Relaxed structures: VSn2NbS8

In VSn2NbS8, every S atom was replaced by Se or Te. Each began in the structure of VSn2NbS8, and the atoms and the lattice relaxed within its symmetry.

VSn2NbSe8 (P2/m), held on the lattice of VSn2NbS8, spin-polarized, relaxed in PBE+D3(BJ) (VASP):
{"group": "P2/m", "cell": {"a": 6.066, "b": 3.509, "c": 11.378, "beta": 90.05}, "sites": [["Nb", "1c", 0, 0, 0.5], ["Se", "2m", 0.3337, 0, 0.1477], ["Se", "2m", 0.3421, 0, 0.6336], ["Se", "2n", 0.1666, 0.5, 0.8512], ["Se", "2n", 0.1745, 0.5, 0.3618], ["Sn", "1a", 0, 0, 0], ["Sn", "1e", 0.5, 0.5, 0], ["V", "1h", 0.5, 0.5, 0.5]]}
